Relaxed structures: Sn3GeSe8

In Sn3GeSe8, a fraction x of the Sn atoms was replaced by Pb. Every composition used one cell of 12 atoms with 3 of these sites, and the atoms and the lattice relaxed.

Sn3GeSe8 (P2/m), relaxed in rVV10 (our DFT code):
{"group": "P2/m", "cell": {"a": 6.736, "b": 3.892, "c": 11.934, "beta": 90.13}, "sites": [["Ge", "1a", 0, 0, 0], ["Se", "2m", 0.3216, 0, 0.1314], ["Se", "2m", 0.3345, 0, 0.6373], ["Se", "2n", 0.1555, 0.5, 0.8711], ["Se", "2n", 0.1665, 0.5, 0.3646], ["Sn", "1c", 0, 0, 0.5], ["Sn", "1e", 0.5, 0.5, 0], ["Sn", "1h", 0.5, 0.5, 0.5]]}

Sn3GeSe8 (P2/m), relaxed in r2SCAN+rVV10 (our DFT code):
{"group": "P2/m", "cell": {"a": 6.535, "b": 3.772, "c": 12.415, "beta": 90.13}, "sites": [["Ge", "1a", 0, 0, 0], ["Se", "2m", 0.3194, 0, 0.1235], ["Se", "2m", 0.3342, 0, 0.6289], ["Se", "2n", 0.1542, 0.5, 0.879], ["Se", "2n", 0.1665, 0.5, 0.3722], ["Sn", "1c", 0, 0, 0.5], ["Sn", "1e", 0.5, 0.5, 0], ["Sn", "1h", 0.5, 0.5, 0.5]]}

Sn3GeSe8 (P2/m), relaxed in LDA (CP2K):
{"group": "P2/m", "cell": {"a": 6.507, "b": 3.76, "c": 11.662, "beta": 90.13}, "sites": [["Ge", "1a", 0, 0, 0], ["Se", "2m", 0.3201, 0, 0.1307], ["Se", "2m", 0.3346, 0, 0.6369], ["Se", "2n", 0.1543, 0.5, 0.8718], ["Se", "2n", 0.1666, 0.5, 0.365], ["Sn", "1c", 0, 0, 0.5], ["Sn", "1e", 0.5, 0.5, 0], ["Sn", "1h", 0.5, 0.5, 0.5]]}

Sn2PbGeSe8 (P2/m), relaxed in LDA (CP2K):
{"group": "P2/m", "cell": {"a": 6.753, "b": 3.862, "c": 10.599, "beta": 92.15}, "sites": [["Ge", "1a", 0, 0, 0], ["Pb", "1c", 0, 0, 0.5], ["Se", "2m", 0.328, 0, 0.1434], ["Se", "2m", 0.3475, 0, 0.6535], ["Se", "2n", 0.1523, 0.5, 0.8602], ["Se", "2n", 0.1715, 0.5, 0.3465], ["Sn", "1e", 0.5, 0.5, 0], ["Sn", "1h", 0.5, 0.5, 0.5]]}

SnPb2GeSe8 (P2/m), unstable to distortion according to a learned potential, relaxed in r2SCAN+rVV10 (our DFT code):
{"group": "P2/m", "cell": {"a": 7.51, "b": 4.131, "c": 10.946, "beta": 106.22}, "sites": [["Ge", "1a", 0, 0, 0], ["Pb", "1c", 0, 0, 0.5], ["Pb", "1e", 0.5, 0.5, 0], ["Se", "2m", 0.3317, 0, 0.1381], ["Se", "2m", 0.3832, 0, 0.6458], ["Se", "2n", 0.091, 0.5, 0.8629], ["Se", "2n", 0.121, 0.5, 0.3452], ["Sn", "1h", 0.5, 0.5, 0.5]]}

Pb3GeSe8 (P2/m), unstable to distortion according to a learned potential, relaxed in r2SCAN+rVV10 (our DFT code):
{"group": "P2/m", "cell": {"a": 7.197, "b": 3.988, "c": 10.651, "beta": 98.42}, "sites": [["Ge", "1a", 0, 0, 0], ["Pb", "1c", 0, 0, 0.5], ["Pb", "1e", 0.5, 0.5, 0], ["Pb", "1h", 0.5, 0.5, 0.5], ["Se", "2m", 0.288, 0, 0.849], ["Se", "2m", 0.3069, 0, 0.3335], ["Se", "2n", 0.1652, 0.5, 0.1417], ["Se", "2n", 0.1854, 0.5, 0.66]]}
